Co3PdNi4 (Pmm2)

The starting structure is that of Ni (Fm-3m), with 3/8 of the Ni replaced by Co and 1/8 of the Ni replaced by Pd in one ordered arrangement.

Method
PBEsol: plane-wave DFT, gave the structure
HSE06: hybrid DFT, at the PBEsol geometry
PET-OMat-S: machine-learned potential, relaxed for itself

Computing times, on virtual CPUs of a shared AMD EPYC server
Method | k-points | One run
PBEsol | 15×11×4 | 2.6 min on 2 CPUs
r2SCAN | 15×11×4 | 2.7 min on 2 CPUs
HSE06 | 12×9×3 | 1.7 min on 12 CPUs
PET-OMat-S | n/a | under 1 s on 1 CPU
PBEsol+DMFT (w2dynamics) | 14×10×4 | not given
One run is the wall time to compute the 8-atom cell from scratch, at fixed geometry with those k-points, plus any analysis of its bands, orbitals and charges, which differs between methods. DMFT's k-points and times are for primitive cells, which can have fewer atoms, and one run covers its bands and all the iterations of its loop.

HSE06 tends to make a metal's bands too wide and its moments too large, so a GGA is often nearer to measurement. The density of states is a broadened average over interpolated bands, and can be 20% or more from the value at the Fermi level itself. Bulk Co3PdNi4 was computed with parallel spins. At its relaxed geometry under PBEsol, the lower of two antiparallel starts ends about 25 meV per magnetic atom higher, and no other order was tried. A review of the runs doubts the formation energy from HSE06, as the result may owe much to the strain of another method's geometry.

Structure
data_Co3PdNi4
_symmetry_space_group_name_H-M 'Pmm2'
_symmetry_Int_Tables_number 25
_cell_length_a 2.507
_cell_length_b 3.475
_cell_length_c 10.096
_cell_angle_alpha 90
_cell_angle_beta 90
_cell_angle_gamma 90
loop_
_atom_site_label
_atom_site_fract_x
_atom_site_fract_y
_atom_site_fract_z
Co1 0 0 0.9832
Co2 0.5 0.5 0.3836
Co3 0.5 0.5 0.8675
Ni1 0 0 0.2658
Ni2 0 0 0.504
Ni3 0.5 0.5 0.6254
Ni4 0 0 0.7459
Pd1 0.5 0.5 0.1247

Properties
Property | PBEsol | HSE06 | PET-OMat-S
Formation energy (eV/atom) | 0.031 | n/a | 0.026
Spin moment per atom (μB) | 0.99 | 1.16 | n/a
Volume per atom (Å³) | 10.99 | n/a | 11.43
Bulk modulus (GPa) | n/a | n/a | 175
Density of states at E_F (states/eV per atom) | 1.14 | 0.34 | n/a

It has no band gap in PBEsol, and the states at the Fermi level are mainly Ni d and Co d. It has none in HSE06 either. Dynamical mean-field theory (PBEsol+DMFT in w2dynamics; U = 7.3 eV and J = 0.88 eV on Co d; U = 8.5 eV and J = 0.93 eV on Ni d; U = 5.1 eV and J = 0.7 eV on Pd d) describes the paramagnet at 600 K. Such results depend on U and J. The paramagnet is a metal whose quasiparticles are damped, so its mass enhancement is rough. It has a mass enhancement of 2.7 and unscreened d moments of up to 1.3 μB.

Stability
At 0 K, PET-OMat-S finds no imaginary vibration in a supercell of 64 atoms. In PBEsol it is unstable against its elements.